Relaxed structures: HfTa5N6

One point defect at a time was put into HfTa5N6: N vacancy (site 1 of 3); Hf vacancy; N interstitial. The perfect cell has 48 atoms. Its lattice was held, and the atoms relaxed.

HfTa5N6 (P-3m1), relaxed in r2SCAN+D3(BJ)-ATM:
{"group": "P-3m1", "cell": {"a": 2.923, "c": 17.639}, "sites": [["Hf", "1a", 0, 0, 0], ["N", "2d", "1/3", "2/3", 0.0874], ["N", "2d", "1/3", "2/3", 0.417], ["N", "2d", "1/3", "2/3", 0.7485], ["Ta", "1b", 0, 0, 0.5], ["Ta", "2c", 0, 0, 0.1674], ["Ta", "2c", 0, 0, 0.3337]]}

A neutral N vacancy (site 1 of 3) in HfTa5N6 (P-3m1), 48-atom cell, relaxed in r2SCAN:
{"group": "P3m1", "cell": {"a": 5.858, "c": 17.655}, "sites": [["Hf", "1b", "1/3", "2/3", 0.0001], ["Hf", "3d", 0.3321, 0.1661, 0.9996], ["N", "1a", 0, 0, 0.5849], ["N", "1a", 0, 0, 0.9124], ["N", "1c", "2/3", "1/3", 0.0866], ["N", "1c", "2/3", "1/3", 0.4179], ["N", "1c", "2/3", "1/3", 0.749], ["N", "3d", 0.1666, 0.3333, 0.7484], ["N", "3d", 0.1671, 0.3342, 0.0873], ["N", "3d", 0.1677, 0.3353, 0.4166], ["N", "3d", 0.5, 0.0001, 0.9127], ["N", "3d", 0.5002, 0.0005, 0.5828], ["N", "3d", 0.5012, 0.0023, 0.2512], ["Ta", "1b", "1/3", "2/3", 0.1672], ["Ta", "1b", "1/3", "2/3", 0.3341], ["Ta", "1b", "1/3", "2/3", 0.4999], ["Ta", "1b", "1/3", "2/3", 0.6663], ["Ta", "1b", "1/3", "2/3", 0.8325], ["Ta", "3d", 0.3268, 0.1634, 0.5003], ["Ta", "3d", 0.3339, 0.1669, 0.8325], ["Ta", "3d", 0.3356, 0.1678, 0.6664], ["Ta", "3d", 0.3412, 0.1706, 0.1663], ["Ta", "3d", 0.3422, 0.1711, 0.335]]}

A neutral N vacancy (site 1 of 3) in HfTa5N6 (P-3m1), 48-atom cell, relaxed in PBEsol:
{"group": "P3m1", "cell": {"a": 5.83, "c": 17.574}, "sites": [["Hf", "1b", "1/3", "2/3", 0.0002], ["Hf", "3d", 0.3323, 0.1661, 0.9997], ["N", "1a", 0, 0, 0.5837], ["N", "1a", 0, 0, 0.9123], ["N", "1c", "2/3", "1/3", 0.0871], ["N", "1c", "2/3", "1/3", 0.4168], ["N", "1c", "2/3", "1/3", 0.7485], ["N", "3d", 0.1667, 0.3334, 0.7484], ["N", "3d", 0.1669, 0.3338, 0.0876], ["N", "3d", 0.1672, 0.3345, 0.4168], ["N", "3d", 0.5, 0, 0.9126], ["N", "3d", 0.5002, 0.0003, 0.5831], ["N", "3d", 0.5014, 0.0028, 0.2514], ["Ta", "1b", "1/3", "2/3", 0.1674], ["Ta", "1b", "1/3", "2/3", 0.3342], ["Ta", "1b", "1/3", "2/3", 0.5], ["Ta", "1b", "1/3", "2/3", 0.6663], ["Ta", "1b", "1/3", "2/3", 0.8326], ["Ta", "3d", 0.3302, 0.1651, 0.5002], ["Ta", "3d", 0.3339, 0.1669, 0.6663], ["Ta", "3d", 0.334, 0.167, 0.8325], ["Ta", "3d", 0.3406, 0.1703, 0.1665], ["Ta", "3d", 0.3407, 0.1703, 0.3349]]}

A neutral N vacancy (site 1 of 3) in HfTa5N6 (P-3m1), 48-atom cell, relaxed in r2SCAN+D3(BJ)-ATM:
{"group": "P3m1", "cell": {"a": 5.845, "c": 17.639}, "sites": [["Hf", "1b", "1/3", "2/3", 0.0001], ["Hf", "3d", 0.3322, 0.1661, 0.9997], ["N", "1a", 0, 0, 0.5847], ["N", "1a", 0, 0, 0.9125], ["N", "1c", "2/3", "1/3", 0.0867], ["N", "1c", "2/3", "1/3", 0.4177], ["N", "1c", "2/3", "1/3", 0.7491], ["N", "3d", 0.1667, 0.3333, 0.7484], ["N", "3d", 0.1671, 0.3341, 0.0873], ["N", "3d", 0.1676, 0.3352, 0.4166], ["N", "3d", 0.5, 0.0001, 0.9127], ["N", "3d", 0.5002, 0.0004, 0.5829], ["N", "3d", 0.5012, 0.0024, 0.2512], ["Ta", "1b", "1/3", "2/3", 0.1672], ["Ta", "1b", "1/3", "2/3", 0.3341], ["Ta", "1b", "1/3", "2/3", 0.4999], ["Ta", "1b", "1/3", "2/3", 0.6662], ["Ta", "1b", "1/3", "2/3", 0.8325], ["Ta", "3d", 0.3273, 0.1637, 0.5003], ["Ta", "3d", 0.3335, 0.1668, 0.8325], ["Ta", "3d", 0.3355, 0.1678, 0.6664], ["Ta", "3d", 0.3406, 0.1703, 0.1663], ["Ta", "3d", 0.3419, 0.1709, 0.335]]}

A neutral Hf vacancy in HfTa5N6 (P-3m1), 48-atom cell, relaxed in r2SCAN:
{"group": "P-3m1", "cell": {"a": 5.858, "c": 17.655}, "sites": [["Hf", "3e", 0, 0.5, 0], ["N", "2d", "1/3", "2/3", 0.0828], ["N", "2d", "1/3", "2/3", 0.416], ["N", "2d", "1/3", "2/3", 0.7521], ["N", "6i", 0.1658, 0.3316, 0.2483], ["N", "6i", 0.1665, 0.3331, 0.5842], ["N", "6i", 0.1731, 0.3462, 0.9153], ["Ta", "1b", 0, 0, 0.5], ["Ta", "2c", 0, 0, 0.156], ["Ta", "2c", 0, 0, 0.3302], ["Ta", "3f", 0, 0.5, 0.5], ["Ta", "6i", 0.0001, 0.5001, 0.8347], ["Ta", "6i", 0.0005, 0.5003, 0.3321]]}

A neutral Hf vacancy in HfTa5N6 (P-3m1), 48-atom cell, relaxed in PBEsol:
{"group": "P-3m1", "cell": {"a": 5.83, "c": 17.574}, "sites": [["Hf", "3e", 0, 0.5, 0], ["N", "2d", "1/3", "2/3", 0.0843], ["N", "2d", "1/3", "2/3", 0.4163], ["N", "2d", "1/3", "2/3", 0.7509], ["N", "6i", 0.1658, 0.3317, 0.2488], ["N", "6i", 0.1665, 0.3331, 0.584], ["N", "6i", 0.173, 0.346, 0.9145], ["Ta", "1b", 0, 0, 0.5], ["Ta", "2c", 0, 0, 0.1569], ["Ta", "2c", 0, 0, 0.3306], ["Ta", "3f", 0, 0.5, 0.5], ["Ta", "6i", 0.0008, 0.5004, 0.3324], ["Ta", "6i", 0.0013, 0.5006, 0.8343]]}

A neutral Hf vacancy in HfTa5N6 (P-3m1), 48-atom cell, relaxed in r2SCAN+D3(BJ)-ATM:
{"group": "P-3m1", "cell": {"a": 5.845, "c": 17.639}, "sites": [["Hf", "3e", 0, 0.5, 0], ["N", "2d", "1/3", "2/3", 0.0828], ["N", "2d", "1/3", "2/3", 0.416], ["N", "2d", "1/3", "2/3", 0.7521], ["N", "6i", 0.1658, 0.3315, 0.2484], ["N", "6i", 0.1665, 0.3331, 0.5841], ["N", "6i", 0.1729, 0.3459, 0.9152], ["Ta", "1b", 0, 0, 0.5], ["Ta", "2c", 0, 0, 0.1561], ["Ta", "2c", 0, 0, 0.3303], ["Ta", "3f", 0, 0.5, 0.5], ["Ta", "6i", 0.0002, 0.5001, 0.3321], ["Ta", "6i", 0.0006, 0.5003, 0.1653]]}

A neutral N interstitial in HfTa5N6 (P-3m1), 48-atom cell, relaxed in r2SCAN:
{"group": "P3m1", "cell": {"a": 5.858, "c": 17.655}, "sites": [["Hf", "1b", "1/3", "2/3", 0.002], ["Hf", "3d", 0.348, 0.174, 0.0091], ["N", "1a", 0, 0, 0.2599], ["N", "1a", 0, 0, 0.5821], ["N", "1a", 0, 0, 0.8778], ["N", "1a", 0, 0, 0.9527], ["N", "1c", "2/3", "1/3", 0.0994], ["N", "1c", "2/3", "1/3", 0.4208], ["N", "1c", "2/3", "1/3", 0.7414], ["N", "3d", 0.0004, 0.5002, 0.2544], ["N", "3d", 0.1665, 0.333, 0.4191], ["N", "3d", 0.1685, 0.337, 0.091], ["N", "3d", 0.1686, 0.3371, 0.7496], ["N", "3d", 0.5001, 0.0003, 0.5847], ["N", "3d", 0.5012, 0.0023, 0.9163], ["Ta", "1b", "1/3", "2/3", 0.1709], ["Ta", "1b", "1/3", "2/3", 0.3366], ["Ta", "1b", "1/3", "2/3", 0.5022], ["Ta", "1b", "1/3", "2/3", 0.6681], ["Ta", "1b", "1/3", "2/3", 0.8343], ["Ta", "3d", 0.3191, 0.1595, 0.1735], ["Ta", "3d", 0.322, 0.161, 0.6662], ["Ta", "3d", 0.3345, 0.1673, 0.5018], ["Ta", "3d", 0.3413, 0.1706, 0.3374], ["Ta", "3d", 0.3617, 0.1808, 0.829]]}

A neutral N interstitial in HfTa5N6 (P-3m1), 48-atom cell, relaxed in PBEsol:
{"group": "P3m1", "cell": {"a": 5.83, "c": 17.574}, "sites": [["Hf", "1b", "1/3", "2/3", 0.0026], ["Hf", "3d", 0.3468, 0.1734, 0.009], ["N", "1a", 0, 0, 0.2577], ["N", "1a", 0, 0, 0.5829], ["N", "1a", 0, 0, 0.8778], ["N", "1a", 0, 0, 0.9522], ["N", "1c", "2/3", "1/3", 0.0975], ["N", "1c", "2/3", "1/3", 0.42], ["N", "1c", "2/3", "1/3", 0.7425], ["N", "3d", 0.0001, 0.5001, 0.2556], ["N", "3d", 0.1666, 0.3333, 0.4195], ["N", "3d", 0.1679, 0.3358, 0.0919], ["N", "3d", 0.1682, 0.3364, 0.7489], ["N", "3d", 0.5, 0.0001, 0.5843], ["N", "3d", 0.5015, 0.003, 0.9159], ["Ta", "1b", "1/3", "2/3", 0.1715], ["Ta", "1b", "1/3", "2/3", 0.3372], ["Ta", "1b", "1/3", "2/3", 0.5023], ["Ta", "1b", "1/3", "2/3", 0.6679], ["Ta", "1b", "1/3", "2/3", 0.8343], ["Ta", "3d", 0.3263, 0.1632, 0.666], ["Ta", "3d", 0.3272, 0.1636, 0.1733], ["Ta", "3d", 0.3341, 0.1671, 0.5017], ["Ta", "3d", 0.336, 0.168, 0.3375], ["Ta", "3d", 0.3595, 0.1797, 0.8289]]}

A neutral N interstitial in HfTa5N6 (P-3m1), 48-atom cell, relaxed in r2SCAN+D3(BJ)-ATM:
{"group": "P3m1", "cell": {"a": 5.845, "c": 17.639}, "sites": [["Hf", "1b", "1/3", "2/3", 0.002], ["Hf", "3d", 0.348, 0.174, 0.0091], ["N", "1a", 0, 0, 0.2597], ["N", "1a", 0, 0, 0.5821], ["N", "1a", 0, 0, 0.8778], ["N", "1a", 0, 0, 0.9527], ["N", "1c", "2/3", "1/3", 0.0993], ["N", "1c", "2/3", "1/3", 0.4207], ["N", "1c", "2/3", "1/3", 0.7414], ["N", "3d", 0.0004, 0.5002, 0.2545], ["N", "3d", 0.1665, 0.333, 0.4191], ["N", "3d", 0.1685, 0.3369, 0.091], ["N", "3d", 0.1685, 0.337, 0.7495], ["N", "3d", 0.5001, 0.0003, 0.5847], ["N", "3d", 0.5012, 0.0023, 0.9163], ["Ta", "1b", "1/3", "2/3", 0.171], ["Ta", "1b", "1/3", "2/3", 0.3367], ["Ta", "1b", "1/3", "2/3", 0.5022], ["Ta", "1b", "1/3", "2/3", 0.6681], ["Ta", "1b", "1/3", "2/3", 0.8343], ["Ta", "3d", 0.3197, 0.1599, 0.1735], ["Ta", "3d", 0.3224, 0.1612, 0.6661], ["Ta", "3d", 0.3345, 0.1673, 0.5018], ["Ta", "3d", 0.3408, 0.1704, 0.3374], ["Ta", "3d", 0.3615, 0.1807, 0.829]]}
